Relaxed structures from a DFT study of a vacancy on Ge's site in GeO2 (P42/mnm)

They can include metastable forms, forms that only their symmetry keeps from distorting, and reference structures, such as a clean host or a free molecule. Many lattices were held, and may come from another functional.

A supercell with the defect (23 Ge and 48 O atoms, charge -4), relaxed in r2SCAN:
71
Lattice="-8.8416 0 0 0 -8.8416 0 -4.4208 -4.4208 8.6625" pbc="T T T"
Ge -4.417 -8.838 0.009
O -3.104 -7.461 0.01
O -7.435 -7.436 0.009
O -5.725 -5.725 0.01
O -1.373 -5.73 0.009
Ge -8.837 -4.417 0.009
Ge -4.417 -4.417 0.009
O -7.461 -3.105 0.009
O -3.108 -3.109 0.009
O -5.729 -1.373 0.009
O -1.398 -1.399 0.01
Ge -6.653 -6.653 1.417
Ge -2.181 -2.181 1.417
O -5.267 -7.985 1.463
O -0.91 -7.924 1.532
Ge -2.161 -6.673 1.459
O -7.984 -5.267 1.463
O -3.548 -5.286 1.474
O -0.849 -3.567 1.463
O -5.285 -3.549 1.474
Ge -6.673 -2.161 1.459
O -7.924 -0.91 1.531
O -3.567 -0.85 1.463
Ge -8.837 -8.838 2.753
O -10.205 -10.205 2.904
O -5.716 -10.216 2.924
Ge -4.417 -8.838 2.899
O -7.47 -7.471 2.904
O -3.118 -7.46 2.925
O -5.773 -5.773 2.887
O -10.215 -5.716 2.925
Ge -8.837 -4.417 2.899
Ge -4.417 -4.417 2.92
O -7.46 -3.118 2.925
O -3.061 -3.061 2.887
Ge -11.048 -11.048 4.341
Ge -6.627 -11.048 4.341
O -7.983 -9.692 4.322
O -3.556 -9.699 4.341
O -9.691 -7.984 4.322
O -5.277 -7.977 4.341
Ge -11.048 -6.627 4.341
Ge -6.627 -6.628 4.341
O -7.977 -5.278 4.341
O -9.698 -3.556 4.341
O -3.563 -5.271 4.359
O -5.271 -3.563 4.359
O -10.193 -10.194 5.794
O -5.795 -10.137 5.757
Ge -8.837 -8.838 5.761
Ge -4.417 -8.838 5.782
O -7.481 -7.482 5.794
O -3.039 -7.54 5.756
O -10.136 -5.795 5.756
O -5.784 -5.784 5.777
Ge -8.837 -4.417 5.782
O -3.049 -3.05 5.777
O -7.539 -3.039 5.757
Ge -4.417 -4.417 5.928
O -5.33 -12.346 7.15
O -12.344 -5.331 7.149
O -9.687 -12.405 7.219
Ge -6.581 -11.094 7.222
O -12.405 -9.688 7.219
O -7.969 -9.706 7.207
O -9.706 -7.969 7.207
O -5.27 -7.988 7.219
Ge -11.093 -6.582 7.222
O -7.987 -5.27 7.219
Ge -11.073 -11.074 7.265
Ge -6.601 -6.602 7.265

A supercell with the defect (63 Ge and 128 O atoms, charge -4), relaxed in r2SCAN:
191
Lattice="-8.8416 -8.8416 0 8.8416 -8.8416 0 0 -8.8416 11.55" pbc="T T T"
O -1.391 -14.562 0
Ge -0.015 -13.283 0
O -3.062 -11.904 0
O 1.342 -11.901 0
O -5.72 -10.232 0
O -1.344 -10.185 0
O 3.06 -10.183 0
Ge -4.441 -8.857 0
Ge 0 -8.842 0
Ge 4.441 -8.826 0
O -3.06 -7.5 0
O 1.344 -7.498 0
O 5.72 -7.451 0
O -7.438 -7.438 0
O -1.342 -5.782 0
O 3.062 -5.779 0
O -5.723 -5.722 0
Ge -4.421 -4.421 0
Ge 0.015 -4.401 0
Ge 4.421 -4.421 0
O -3.119 -3.119 0
O 1.391 -3.122 0
O -1.404 -1.404 0
Ge -2.162 -15.521 1.446
Ge 2.184 -15.499 1.401
O -3.561 -14.122 1.449
O -5.28 -12.403 1.448
O -0.856 -12.374 1.446
Ge -2.209 -11.051 1.447
Ge 2.212 -11.054 1.445
Ge -6.68 -11.004 1.445
Ge 6.657 -11.026 1.401
O -3.533 -9.698 1.446
O 3.533 -7.986 1.446
Ge -2.212 -6.629 1.445
Ge 2.209 -6.632 1.447
O 0.856 -5.309 1.446
O -0.917 -16.766 1.511
O 0.856 -14.084 1.455
O 3.552 -12.393 1.459
O -7.925 -9.759 1.511
O 0.856 -9.698 1.452
O 5.242 -9.698 1.456
O -5.243 -7.986 1.455
O -0.856 -7.985 1.452
O -3.552 -5.29 1.459
O -0.856 -3.599 1.455
Ge 0 -17.684 2.712
O -3.139 -16.289 2.916
O 1.369 -16.314 2.883
O 3.074 -14.609 2.871
O -1.394 -14.544 2.916
Ge -4.421 -13.262 2.882
Ge -0.014 -13.259 2.888
Ge 4.421 -13.262 2.882
O -7.448 -11.981 2.915
O -3.062 -11.904 2.901
O 1.341 -11.897 2.897
O 5.767 -11.916 2.872
O -5.703 -10.235 2.915
O -1.347 -10.188 2.9
O 3.055 -10.182 2.897
O 7.472 -10.211 2.883
Ge -4.418 -8.855 2.888
Ge 0 -8.842 2.908
Ge 4.418 -8.828 2.888
O -3.055 -7.501 2.897
O 1.347 -7.495 2.9
O -1.341 -5.786 2.897
O 3.062 -5.779 2.901
Ge 0.014 -4.424 2.888
O 0.859 -18.543 4.311
O -0.859 -16.824 4.311
O 3.573 -16.825 4.331
Ge -2.196 -15.487 4.32
Ge 2.21 -15.473 4.302
O -3.566 -14.118 4.343
O 0.858 -14.11 4.331
O 5.281 -14.123 4.332
O -5.276 -12.407 4.343
O -0.85 -12.381 4.344
O 3.56 -12.402 4.332
O 7.983 -12.415 4.331
Ge 6.632 -11.051 4.302
Ge -6.645 -11.038 4.32
Ge -2.207 -11.049 4.348
Ge 2.206 -11.048 4.337
O -3.54 -9.692 4.344
O 5.268 -9.7 4.331
O 3.54 -7.991 4.344
Ge -2.206 -6.635 4.337
Ge 2.207 -6.635 4.348
O 0.85 -5.302 4.344
O 0.855 -9.697 4.355
O -0.855 -7.986 4.355
Ge 0 -17.683 5.716
O -1.355 -19.038 5.757
O -3.074 -16.328 5.774
O 1.355 -16.329 5.756
O 5.767 -16.328 5.776
O -5.774 -14.616 5.79
O -1.356 -14.608 5.774
O 3.067 -14.616 5.76
O 7.486 -14.608 5.776
Ge -4.421 -13.263 5.774
Ge 0 -13.262 5.775
Ge 4.421 -13.262 5.776
O -7.486 -11.916 5.774
O -3.067 -11.909 5.79
O 1.356 -11.916 5.776
O 5.774 -11.909 5.76
O -5.767 -10.197 5.774
O -1.355 -10.196 5.794
O 3.074 -10.197 5.776
Ge -4.421 -8.842 5.775
Ge 0 -8.842 5.834
Ge 4.421 -8.842 5.775
O 1.355 -7.487 5.793
Ge 0 -4.421 5.775
O -0.85 -21.223 7.206
Ge -2.207 -19.89 7.202
Ge 2.206 -19.889 7.213
O -3.54 -18.533 7.206
O 0.855 -18.538 7.195
O -5.268 -16.825 7.219
O -0.855 -16.828 7.195
O 3.54 -16.833 7.206
Ge -6.632 -15.474 7.248
Ge -2.206 -15.477 7.213
Ge 2.207 -15.476 7.202
Ge 6.645 -15.487 7.23
O -7.983 -14.11 7.219
O -3.56 -14.123 7.218
O 0.85 -14.143 7.206
O 5.276 -14.118 7.207
O -5.281 -12.402 7.218
O -0.858 -12.415 7.219
O 3.566 -12.407 7.207
Ge -2.21 -11.051 7.248
Ge 2.196 -11.038 7.23
O -3.573 -9.7 7.219
O 0.859 -9.701 7.239
O -0.859 -7.982 7.239
O -3.062 -20.745 8.649
O -1.347 -19.03 8.65
Ge 0 -17.683 8.642
O 1.347 -16.337 8.65
O 5.703 -16.29 8.635
O 3.062 -14.621 8.649
O 7.448 -14.544 8.635
O 1.394 -11.981 8.634
O 3.139 -10.235 8.634
Ge -0.014 -22.101 8.662
O 1.341 -20.739 8.653
O 3.055 -19.024 8.653
Ge -4.418 -17.697 8.662
Ge 4.418 -17.669 8.662
O -7.472 -16.314 8.667
O -3.055 -16.343 8.653
O -5.767 -14.609 8.678
O -1.341 -14.628 8.653
Ge -4.421 -13.262 8.668
Ge 0.014 -13.266 8.662
Ge 4.421 -13.262 8.668
O -3.074 -11.916 8.678
O -1.369 -10.21 8.667
Ge 0 -8.841 8.838
O 7.925 -16.766 10.039
O 0.917 -9.759 10.039
O 0.856 -22.926 10.095
O -0.856 -21.216 10.104
O 3.552 -21.235 10.091
Ge -2.209 -19.892 10.103
Ge 2.212 -19.895 10.105
O -3.533 -18.539 10.104
O 0.856 -18.54 10.098
O 5.243 -18.539 10.095
O -5.242 -16.827 10.094
O -0.856 -16.826 10.098
O 3.533 -16.827 10.104
Ge -6.657 -15.499 10.149
Ge -2.212 -15.471 10.105
Ge 2.209 -15.474 10.103
Ge 6.68 -15.521 10.105
O 0.856 -14.151 10.104
O -3.552 -14.132 10.091
O 5.28 -14.122 10.102
O -0.856 -12.441 10.095
O 3.562 -12.403 10.101
Ge -2.184 -11.026 10.149
Ge 2.162 -11.004 10.104

A supercell with the defect (23 Ge and 48 O atoms, charge -4), relaxed in HSE06:
71
Lattice="-8.834 0 0 0 -8.834 0 -4.417 -4.417 8.6365" pbc="T T T"
O -3.102 -7.46 0
O -7.424 -7.424 0
O -5.723 -5.722 0
O -1.374 -5.732 0
Ge -4.417 -4.417 0
Ge 0 -4.417 0
O -7.46 -3.102 0
O -3.111 -3.112 0
O -5.732 -1.374 0
O -1.41 -1.41 0
Ge -4.417 0 0
O -5.264 -7.982 1.449
Ge -2.161 -6.673 1.447
Ge -6.649 -6.649 1.403
O -7.981 -5.263 1.449
O -0.852 -3.57 1.449
Ge -6.673 -2.161 1.446
Ge -2.185 -2.185 1.403
O -3.571 -0.853 1.449
O -0.915 -7.919 1.531
O -3.55 -5.284 1.46
O -5.284 -3.55 1.46
O -7.919 -0.915 1.53
Ge -8.834 -8.834 2.738
O -10.203 -10.202 2.886
O -5.716 -10.211 2.907
Ge -4.417 -8.834 2.881
O -7.466 -7.465 2.886
O -3.119 -7.457 2.907
O -5.773 -5.773 2.869
O -10.211 -5.715 2.907
Ge -8.834 -4.417 2.881
Ge -4.417 -4.417 2.901
O -7.457 -3.118 2.907
O -3.061 -3.061 2.869
O -7.982 -9.686 4.302
O -3.558 -9.693 4.318
O -9.686 -7.982 4.303
O -5.276 -7.975 4.318
Ge -6.625 -6.626 4.318
Ge -2.209 -6.626 4.318
O -7.975 -5.276 4.318
O -3.565 -5.269 4.334
O -9.693 -3.558 4.318
O -5.269 -3.565 4.334
Ge -6.626 -2.209 4.318
Ge -2.208 -2.209 4.318
O -5.794 -10.133 5.729
Ge -8.834 -8.834 5.735
O -3.04 -7.536 5.729
O -10.132 -5.794 5.729
O -7.535 -3.04 5.729
O -10.19 -10.19 5.767
Ge -4.417 -8.834 5.756
O -7.478 -7.478 5.767
O -5.785 -5.786 5.75
Ge -8.834 -4.417 5.756
O -3.048 -3.049 5.75
Ge -4.417 -4.417 5.898
O -5.332 -12.336 7.106
O -12.335 -5.332 7.106
O -9.68 -12.399 7.188
Ge -11.066 -11.066 7.233
Ge -6.578 -11.09 7.19
O -12.399 -9.681 7.187
O -7.967 -9.701 7.176
O -9.701 -7.967 7.176
O -5.27 -7.988 7.188
Ge -11.09 -6.578 7.19
Ge -6.602 -6.602 7.233
O -7.987 -5.269 7.187

A supercell with the defect (23 Ge and 48 O atoms, charge -4), relaxed in PBEsol:
71
Lattice="-8.8986 0 0 0 -8.8986 0 -4.4493 -4.4493 8.7285" pbc="T T T"
O -7.491 -7.491 0
O -3.128 -7.51 0
O -5.767 -5.767 0
O -1.389 -5.77 0
Ge -4.449 -4.449 0
Ge 0 -4.449 0
O -7.51 -3.128 0
O -3.132 -3.132 0
O -5.77 -1.389 0
O -1.408 -1.408 0
Ge -4.449 0 0
Ge -6.699 -6.699 1.416
Ge -2.2 -2.199 1.416
O -5.304 -8.042 1.464
O -0.912 -7.987 1.518
Ge -2.174 -6.724 1.463
O -8.041 -5.303 1.464
O -3.575 -5.323 1.477
O -5.323 -3.575 1.476
O -0.857 -3.594 1.464
Ge -6.725 -2.174 1.462
O -7.987 -0.911 1.518
O -3.595 -0.858 1.464
Ge -8.899 -8.898 2.767
O -10.276 -10.276 2.915
O -5.758 -10.287 2.937
Ge -4.45 -8.899 2.912
O -7.522 -7.521 2.915
O -3.141 -7.51 2.937
O -10.287 -5.757 2.937
O -5.816 -5.816 2.9
Ge -8.898 -4.449 2.912
Ge -4.45 -4.449 2.932
O -7.51 -3.14 2.937
O -3.083 -3.083 2.9
O -8.041 -9.757 4.344
O -9.756 -8.041 4.344
O -3.584 -9.764 4.364
O -5.314 -8.034 4.364
Ge -6.674 -6.674 4.364
Ge -2.225 -6.674 4.364
O -8.034 -5.314 4.364
O -3.591 -5.307 4.384
O -9.764 -3.584 4.364
O -5.307 -3.591 4.384
Ge -6.674 -2.225 4.364
Ge -2.225 -2.225 4.364
O -10.265 -10.265 5.829
O -5.838 -10.207 5.791
Ge -8.898 -8.899 5.797
Ge -4.45 -8.899 5.817
O -3.061 -7.591 5.791
O -7.532 -7.532 5.829
O -10.207 -5.838 5.791
O -5.826 -5.827 5.814
Ge -8.898 -4.449 5.817
O -7.59 -3.061 5.791
O -3.072 -3.072 5.814
Ge -4.449 -4.449 5.962
O -5.36 -12.437 7.21
O -12.436 -5.361 7.211
O -9.753 -12.49 7.265
Ge -6.623 -11.174 7.267
Ge -11.148 -11.148 7.312
O -12.491 -9.754 7.264
O -8.024 -9.773 7.252
O -9.773 -8.024 7.252
O -5.307 -8.044 7.265
Ge -11.174 -6.623 7.266
Ge -6.649 -6.649 7.312
O -8.043 -5.306 7.265
